Relaxed structures: HgZn2SSe2

One point defect at a time was put into HgZn2SSe2: Hg-on-Zn antisite (next to 3 S and 1 Se); S-on-Se antisite (next to 1 Hg and 3 Zn); S-on-Se antisite (next to 3 Hg and 1 Zn). The perfect cell has 24 atoms. Its lattice was held, and the atoms relaxed.

HgZn2SSe2 (P3m1), relaxed in HSE06 (our DFT code):
{"group": "P3m1", "cell": {"a": 4.063, "c": 10.075}, "sites": [["Hg", "1a", 0, 0, 0.3413], ["S", "1b", "1/3", "2/3", 0.9154], ["Se", "1a", 0, 0, 0.6016], ["Se", "1c", "2/3", "1/3", 0.2263], ["Zn", "1b", "1/3", "2/3", 0.6827], ["Zn", "1c", "2/3", "1/3", 0.9827]]}

HgZn2SSe2 (P3m1), relaxed in PBEsol (our DFT code):
{"group": "P3m1", "cell": {"a": 4.012, "c": 10.0}, "sites": [["Hg", "1b", "1/3", "2/3", 0.657], ["S", "1c", "2/3", "1/3", 0.0847], ["Se", "1a", 0, 0, 0.776], ["Se", "1b", "1/3", "2/3", 0.3972], ["Zn", "1a", 0, 0, 0.0187], ["Zn", "1c", "2/3", "1/3", 0.3164]]}

HgZn2SSe2 (P3m1), relaxed in r2SCAN+SOC (our DFT code):
{"group": "P3m1", "cell": {"a": 4.033, "c": 10.056}, "sites": [["Hg", "1a", 0, 0, 0.657], ["S", "1b", "1/3", "2/3", 0.0852], ["Se", "1a", 0, 0, 0.3975], ["Se", "1c", "2/3", "1/3", 0.7756], ["Zn", "1b", "1/3", "2/3", 0.3167], ["Zn", "1c", "2/3", "1/3", 0.018]]}

HgZn2SSe2 (P3m1), relaxed in LDA (CP2K):
{"group": "P3m1", "cell": {"a": 3.977, "c": 9.93}, "sites": [["Hg", "1b", "1/3", "2/3", 0.6566], ["S", "1c", "2/3", "1/3", 0.0846], ["Se", "1a", 0, 0, 0.7766], ["Se", "1b", "1/3", "2/3", 0.3968], ["Zn", "1a", 0, 0, 0.0193], ["Zn", "1c", "2/3", "1/3", 0.3161]]}

A neutral Hg-on-Zn antisite (next to 3 S and 1 Se) in HgZn2SSe2 (P3m1), 24-atom cell, relaxed in HSE06 (our DFT code):
{"group": "P3m1", "cell": {"a": 8.127, "c": 10.075}, "sites": [["Hg", "1a", 0, 0, 0.9859], ["Hg", "1c", "2/3", "1/3", 0.3318], ["Hg", "3d", 0.1701, 0.3403, 0.3466], ["S", "1b", "1/3", "2/3", 0.9173], ["S", "3d", 0.3505, 0.1752, 0.9102], ["Se", "1a", 0, 0, 0.2452], ["Se", "1c", "2/3", "1/3", 0.5924], ["Se", "3d", 0.0032, 0.5016, 0.2247], ["Se", "3d", 0.1673, 0.3347, 0.6053], ["Zn", "1b", "1/3", "2/3", 0.6861], ["Zn", "3d", 0.0001, 0.5, 0.9815], ["Zn", "3d", 0.3381, 0.169, 0.6788]]}

A neutral Hg-on-Zn antisite (next to 3 S and 1 Se) in HgZn2SSe2 (P3m1), 24-atom cell, relaxed in PBEsol (our DFT code):
{"group": "P3m1", "cell": {"a": 8.024, "c": 10.0}, "sites": [["Hg", "1a", 0, 0, 0.3316], ["Hg", "1b", "1/3", "2/3", 0.9841], ["Hg", "3d", 0.5037, 0.0075, 0.3491], ["S", "1c", "2/3", "1/3", 0.9175], ["S", "3d", 0.1573, 0.3146, 0.9098], ["Se", "1a", 0, 0, 0.5919], ["Se", "1b", "1/3", "2/3", 0.2443], ["Se", "3d", 0.3376, 0.1688, 0.2222], ["Se", "3d", 0.5006, 0.0013, 0.6072], ["Zn", "1c", "2/3", "1/3", 0.6873], ["Zn", "3d", 0.1639, 0.3278, 0.6796], ["Zn", "3d", 0.3339, 0.1669, 0.9798]]}

A neutral Hg-on-Zn antisite (next to 3 S and 1 Se) in HgZn2SSe2 (P3m1), 24-atom cell, relaxed in r2SCAN (our DFT code):
{"group": "P3m1", "cell": {"a": 8.071, "c": 10.079}, "sites": [["Hg", "1a", 0, 0, 0.987], ["Hg", "1c", "2/3", "1/3", 0.3315], ["Hg", "3d", 0.1711, 0.3423, 0.3494], ["S", "1b", "1/3", "2/3", 0.9167], ["S", "3d", 0.3524, 0.1762, 0.909], ["Se", "1a", 0, 0, 0.2458], ["Se", "1c", "2/3", "1/3", 0.5919], ["Se", "3d", 0.004, 0.502, 0.2212], ["Se", "3d", 0.1673, 0.3347, 0.6073], ["Zn", "1b", "1/3", "2/3", 0.6874], ["Zn", "3d", 0.0002, 0.5001, 0.9801], ["Zn", "3d", 0.3389, 0.1695, 0.6795]]}

A neutral Hg-on-Zn antisite (next to 3 S and 1 Se) in HgZn2SSe2 (P3m1), 24-atom cell, relaxed in r2SCAN+SOC (our DFT code):
{"group": "P3m1", "cell": {"a": 8.067, "c": 10.056}, "sites": [["Hg", "1a", 0, 0, 0.3318], ["Hg", "1b", "1/3", "2/3", 0.9864], ["Hg", "3d", 0.5041, 0.0082, 0.3488], ["S", "1c", "2/3", "1/3", 0.9168], ["S", "3d", 0.1575, 0.3149, 0.9094], ["Se", "1a", 0, 0, 0.5919], ["Se", "1b", "1/3", "2/3", 0.2453], ["Se", "3d", 0.3371, 0.1686, 0.2224], ["Se", "3d", 0.5006, 0.0013, 0.6066], ["Zn", "1c", "2/3", "1/3", 0.6868], ["Zn", "3d", 0.164, 0.328, 0.6792], ["Zn", "3d", 0.3336, 0.1668, 0.9806]]}

A neutral Hg-on-Zn antisite (next to 3 S and 1 Se) in HgZn2SSe2 (P3m1), 24-atom cell, relaxed in LDA (CP2K):
{"group": "P3m1", "cell": {"a": 7.953, "c": 9.93}, "sites": [["Hg", "1a", 0, 0, 0.9845], ["Hg", "1c", "2/3", "1/3", 0.3331], ["Hg", "3d", 0.1709, 0.3417, 0.349], ["S", "1b", "1/3", "2/3", 0.9175], ["S", "3d", 0.3526, 0.1763, 0.9097], ["Se", "1a", 0, 0, 0.2445], ["Se", "1c", "2/3", "1/3", 0.5927], ["Se", "3d", 0.0035, 0.5018, 0.2215], ["Se", "3d", 0.1673, 0.3347, 0.6074], ["Zn", "1b", "1/3", "2/3", 0.6875], ["Zn", "3d", 0.0008, 0.5004, 0.9795], ["Zn", "3d", 0.3384, 0.1692, 0.6796]]}

A neutral S-on-Se antisite (next to 1 Hg and 3 Zn) in HgZn2SSe2 (P3m1), 24-atom cell, relaxed in HSE06 (our DFT code):
{"group": "P3m1", "cell": {"a": 8.127, "c": 10.075}, "sites": [["Hg", "1a", 0, 0, 0.3541], ["Hg", "3d", 0.5005, 0.0009, 0.3397], ["S", "1a", 0, 0, 0.605], ["S", "1c", "2/3", "1/3", 0.9168], ["S", "3d", 0.1659, 0.3318, 0.9132], ["Se", "1b", "1/3", "2/3", 0.2242], ["Se", "3d", 0.0003, 0.5002, 0.601], ["Se", "3d", 0.3282, 0.1641, 0.2283], ["Zn", "1b", "1/3", "2/3", 0.9799], ["Zn", "1c", "2/3", "1/3", 0.6827], ["Zn", "3d", 0.1625, 0.325, 0.6799], ["Zn", "3d", 0.3321, 0.1661, 0.9836]]}

A neutral S-on-Se antisite (next to 1 Hg and 3 Zn) in HgZn2SSe2 (P3m1), 24-atom cell, relaxed in PBEsol (our DFT code):
{"group": "P3m1", "cell": {"a": 8.024, "c": 10.0}, "sites": [["Hg", "1a", 0, 0, 0.3574], ["Hg", "3d", 0.5007, 0.0014, 0.341], ["S", "1a", 0, 0, 0.607], ["S", "1c", "2/3", "1/3", 0.917], ["S", "3d", 0.166, 0.332, 0.9131], ["Se", "1b", "1/3", "2/3", 0.2219], ["Se", "3d", 0.0003, 0.5002, 0.602], ["Se", "3d", 0.327, 0.1635, 0.226], ["Zn", "1b", "1/3", "2/3", 0.9785], ["Zn", "1c", "2/3", "1/3", 0.6837], ["Zn", "3d", 0.1624, 0.3248, 0.6806], ["Zn", "3d", 0.332, 0.166, 0.9822]]}

A neutral S-on-Se antisite (next to 1 Hg and 3 Zn) in HgZn2SSe2 (P3m1), 24-atom cell, relaxed in r2SCAN (our DFT code):
{"group": "P3m1", "cell": {"a": 8.071, "c": 10.079}, "sites": [["Hg", "1a", 0, 0, 0.357], ["Hg", "3d", 0.5006, 0.0011, 0.3414], ["S", "1a", 0, 0, 0.6071], ["S", "1c", "2/3", "1/3", 0.9162], ["S", "3d", 0.1659, 0.3319, 0.9125], ["Se", "1b", "1/3", "2/3", 0.2212], ["Se", "3d", 0.0003, 0.5001, 0.6023], ["Se", "3d", 0.3274, 0.1637, 0.2254], ["Zn", "1b", "1/3", "2/3", 0.9791], ["Zn", "1c", "2/3", "1/3", 0.6838], ["Zn", "3d", 0.1625, 0.325, 0.6809], ["Zn", "3d", 0.3321, 0.166, 0.9827]]}

A neutral S-on-Se antisite (next to 1 Hg and 3 Zn) in HgZn2SSe2 (P3m1), 24-atom cell, relaxed in r2SCAN+SOC (our DFT code):
{"group": "P3m1", "cell": {"a": 8.067, "c": 10.056}, "sites": [["Hg", "1a", 0, 0, 0.3568], ["Hg", "3d", 0.5006, 0.0012, 0.3411], ["S", "1a", 0, 0, 0.6065], ["S", "1c", "2/3", "1/3", 0.9164], ["S", "3d", 0.166, 0.3319, 0.9127], ["Se", "1b", "1/3", "2/3", 0.2222], ["Se", "3d", 0.0003, 0.5001, 0.6017], ["Se", "3d", 0.3274, 0.1637, 0.2263], ["Zn", "1b", "1/3", "2/3", 0.9793], ["Zn", "1c", "2/3", "1/3", 0.6834], ["Zn", "3d", 0.1625, 0.325, 0.6804], ["Zn", "3d", 0.332, 0.166, 0.983]]}

A neutral S-on-Se antisite (next to 1 Hg and 3 Zn) in HgZn2SSe2 (P3m1), 24-atom cell, relaxed in LDA (CP2K):
{"group": "P3m1", "cell": {"a": 7.953, "c": 9.93}, "sites": [["Hg", "1a", 0, 0, 0.3574], ["Hg", "3d", 0.5005, 0.001, 0.3415], ["S", "1a", 0, 0, 0.6075], ["S", "1c", "2/3", "1/3", 0.9171], ["S", "3d", 0.166, 0.3319, 0.9131], ["Se", "1b", "1/3", "2/3", 0.2211], ["Se", "3d", 0.0004, 0.5002, 0.6025], ["Se", "3d", 0.3272, 0.1636, 0.2255], ["Zn", "1b", "1/3", "2/3", 0.9776], ["Zn", "1c", "2/3", "1/3", 0.6841], ["Zn", "3d", 0.1623, 0.3246, 0.6808], ["Zn", "3d", 0.332, 0.166, 0.9817]]}

A neutral S-on-Se antisite (next to 3 Hg and 1 Zn) in HgZn2SSe2 (P3m1), 24-atom cell, relaxed in HSE06 (our DFT code):
{"group": "P3m1", "cell": {"a": 8.127, "c": 10.075}, "sites": [["Hg", "1a", 0, 0, 0.3458], ["Hg", "3d", 0.0073, 0.5036, 0.3361], ["S", "1b", "1/3", "2/3", 0.227], ["S", "1c", "2/3", "1/3", 0.9135], ["S", "3d", 0.1677, 0.3353, 0.9173], ["Se", "1a", 0, 0, 0.6054], ["Se", "3d", 0.0012, 0.5006, 0.5986], ["Se", "3d", 0.3321, 0.166, 0.2268], ["Zn", "1b", "1/3", "2/3", 0.9933], ["Zn", "1c", "2/3", "1/3", 0.6796], ["Zn", "3d", 0.1681, 0.3361, 0.6839], ["Zn", "3d", 0.3328, 0.1664, 0.9825]]}

A neutral S-on-Se antisite (next to 3 Hg and 1 Zn) in HgZn2SSe2 (P3m1), 24-atom cell, relaxed in PBEsol (our DFT code):
{"group": "P3m1", "cell": {"a": 8.024, "c": 10.0}, "sites": [["Hg", "1c", "2/3", "1/3", 0.3479], ["Hg", "3d", 0.1627, 0.3253, 0.3374], ["S", "1a", 0, 0, 0.2245], ["S", "1b", "1/3", "2/3", 0.9133], ["S", "3d", 0.3311, 0.1656, 0.9172], ["Se", "1c", "2/3", "1/3", 0.6071], ["Se", "3d", 0.1661, 0.3321, 0.5994], ["Se", "3d", 0.5007, 0.0015, 0.2246], ["Zn", "1a", 0, 0, 0.9923], ["Zn", "1b", "1/3", "2/3", 0.6803], ["Zn", "3d", 0.3303, 0.1651, 0.6849], ["Zn", "3d", 0.5002, 0.0004, 0.9813]]}

A neutral S-on-Se antisite (next to 3 Hg and 1 Zn) in HgZn2SSe2 (P3m1), 24-atom cell, relaxed in r2SCAN (our DFT code):
{"group": "P3m1", "cell": {"a": 8.071, "c": 10.079}, "sites": [["Hg", "1c", "2/3", "1/3", 0.3486], ["Hg", "3d", 0.1629, 0.3258, 0.3378], ["S", "1a", 0, 0, 0.2236], ["S", "1b", "1/3", "2/3", 0.9128], ["S", "3d", 0.3312, 0.1656, 0.9166], ["Se", "1c", "2/3", "1/3", 0.6074], ["Se", "3d", 0.1661, 0.3321, 0.5999], ["Se", "3d", 0.5008, 0.0016, 0.224], ["Zn", "1a", 0, 0, 0.9924], ["Zn", "1b", "1/3", "2/3", 0.6806], ["Zn", "3d", 0.3303, 0.1651, 0.685], ["Zn", "3d", 0.5002, 0.0005, 0.9816]]}

A neutral S-on-Se antisite (next to 3 Hg and 1 Zn) in HgZn2SSe2 (P3m1), 24-atom cell, relaxed in r2SCAN+SOC (our DFT code):
{"group": "P3m1", "cell": {"a": 8.067, "c": 10.056}, "sites": [["Hg", "1c", "2/3", "1/3", 0.3481], ["Hg", "3d", 0.1628, 0.3257, 0.3375], ["S", "1a", 0, 0, 0.2246], ["S", "1b", "1/3", "2/3", 0.913], ["S", "3d", 0.3312, 0.1656, 0.9168], ["Se", "1c", "2/3", "1/3", 0.6067], ["Se", "3d", 0.1661, 0.3321, 0.5993], ["Se", "3d", 0.5008, 0.0015, 0.2249], ["Zn", "1a", 0, 0, 0.9927], ["Zn", "1b", "1/3", "2/3", 0.6801], ["Zn", "3d", 0.3303, 0.1652, 0.6846], ["Zn", "3d", 0.5002, 0.0005, 0.9819]]}

A neutral S-on-Se antisite (next to 3 Hg and 1 Zn) in HgZn2SSe2 (P3m1), 24-atom cell, relaxed in LDA (CP2K):
{"group": "P3m1", "cell": {"a": 7.953, "c": 9.93}, "sites": [["Hg", "1c", "2/3", "1/3", 0.3473], ["Hg", "3d", 0.1623, 0.3247, 0.338], ["S", "1a", 0, 0, 0.2235], ["S", "1b", "1/3", "2/3", 0.9133], ["S", "3d", 0.3312, 0.1656, 0.9173], ["Se", "1c", "2/3", "1/3", 0.6071], ["Se", "3d", 0.166, 0.3321, 0.5999], ["Se", "3d", 0.5005, 0.0009, 0.2242], ["Zn", "1a", 0, 0, 0.9914], ["Zn", "1b", "1/3", "2/3", 0.6805], ["Zn", "3d", 0.3306, 0.1653, 0.6851], ["Zn", "3d", 0.5002, 0.0004, 0.9811]]}
